Relaxed structures: BaSrHgSn

In BaSrHgSn, every Sn atom was replaced by Si, Ge or Pb. Each began in the structure of BaSrHgSn, and the atoms and the lattice relaxed within its symmetry.

BaSrHgSn (F-43m), relaxed in r2SCAN (VASP):
{"group": "F-43m", "cell": {"a": 8.255}, "sites": [["Ba", "4a", 0, 0, 0], ["Hg", "4c", 0.25, 0.25, 0.25], ["Sn", "4d", 0.25, 0.25, 0.75], ["Sr", "4b", 0, 0, 0.5]]}

BaSrHgSn (F-43m), relaxed in PBEsol (GPAW):
{"group": "F-43m", "cell": {"a": 8.135}, "sites": [["Ba", "4a", 0, 0, 0], ["Hg", "4c", 0.25, 0.25, 0.25], ["Sn", "4d", 0.25, 0.25, 0.75], ["Sr", "4b", 0, 0, 0.5]]}

BaSrHgSn (F-43m), relaxed in LDA (VASP):
{"group": "F-43m", "cell": {"a": 8.011}, "sites": [["Ba", "4a", 0, 0, 0], ["Hg", "4c", 0.25, 0.25, 0.25], ["Sn", "4d", 0.25, 0.25, 0.75], ["Sr", "4b", 0, 0, 0.5]]}

BaSrHgSn (F-43m), relaxed in BEEF-vdW (VASP):
{"group": "F-43m", "cell": {"a": 8.359}, "sites": [["Ba", "4a", 0, 0, 0], ["Hg", "4c", 0.25, 0.25, 0.25], ["Sn", "4d", 0.25, 0.25, 0.75], ["Sr", "4b", 0, 0, 0.5]]}

BaSrHgSi (F-43m), relaxed in PBEsol (GPAW):
{"group": "F-43m", "cell": {"a": 7.88}, "sites": [["Ba", "4a", 0, 0, 0], ["Hg", "4c", 0.25, 0.25, 0.25], ["Si", "4d", 0.25, 0.25, 0.75], ["Sr", "4b", 0, 0, 0.5]]}

BaSrHgSi (F-43m), relaxed in BEEF-vdW (VASP):
{"group": "F-43m", "cell": {"a": 8.055}, "sites": [["Ba", "4a", 0, 0, 0], ["Hg", "4c", 0.25, 0.25, 0.25], ["Si", "4d", 0.25, 0.25, 0.75], ["Sr", "4b", 0, 0, 0.5]]}

BaSrHgGe (F-43m), relaxed in PBEsol (GPAW):
{"group": "F-43m", "cell": {"a": 7.91}, "sites": [["Ba", "4a", 0, 0, 0], ["Ge", "4d", 0.25, 0.25, 0.75], ["Hg", "4c", 0.25, 0.25, 0.25], ["Sr", "4b", 0, 0, 0.5]]}

BaSrHgGe (F-43m), relaxed in BEEF-vdW (VASP):
{"group": "F-43m", "cell": {"a": 8.117}, "sites": [["Ba", "4a", 0, 0, 0], ["Ge", "4d", 0.25, 0.25, 0.75], ["Hg", "4c", 0.25, 0.25, 0.25], ["Sr", "4b", 0, 0, 0.5]]}

BaSrHgPb (F-43m), relaxed in PBEsol (GPAW):
{"group": "F-43m", "cell": {"a": 8.186}, "sites": [["Ba", "4a", 0, 0, 0], ["Hg", "4c", 0.25, 0.25, 0.25], ["Pb", "4d", 0.25, 0.25, 0.75], ["Sr", "4b", 0, 0, 0.5]]}

BaSrHgPb (F-43m), relaxed in LDA (VASP):
{"group": "F-43m", "cell": {"a": 8.062}, "sites": [["Ba", "4a", 0, 0, 0], ["Hg", "4c", 0.25, 0.25, 0.25], ["Pb", "4d", 0.25, 0.25, 0.75], ["Sr", "4b", 0, 0, 0.5]]}

BaSrHgPb (F-43m), relaxed in BEEF-vdW (VASP):
{"group": "F-43m", "cell": {"a": 8.435}, "sites": [["Ba", "4a", 0, 0, 0], ["Hg", "4c", 0.25, 0.25, 0.25], ["Pb", "4d", 0.25, 0.25, 0.75], ["Sr", "4b", 0, 0, 0.5]]}

BaSrHgGe (F-43m), held on the lattice of BaSrHgSn, relaxed in r2SCAN (VASP):
{"group": "F-43m", "cell": {"a": 8.257}, "sites": [["Ba", "4a", 0, 0, 0], ["Ge", "4d", 0.25, 0.25, 0.75], ["Hg", "4c", 0.25, 0.25, 0.25], ["Sr", "4b", 0, 0, 0.5]]}

BaSrHgGe (F-43m), held on the lattice of BaSrHgSn, relaxed in PBEsol (GPAW):
{"group": "F-43m", "cell": {"a": 8.137}, "sites": [["Ba", "4a", 0, 0, 0], ["Ge", "4d", 0.25, 0.25, 0.75], ["Hg", "4c", 0.25, 0.25, 0.25], ["Sr", "4b", 0, 0, 0.5]]}

BaSrHgGe (F-43m), held on the lattice of BaSrHgSn, relaxed in BEEF-vdW (VASP):
{"group": "F-43m", "cell": {"a": 8.361}, "sites": [["Ba", "4a", 0, 0, 0], ["Ge", "4d", 0.25, 0.25, 0.75], ["Hg", "4c", 0.25, 0.25, 0.25], ["Sr", "4b", 0, 0, 0.5]]}
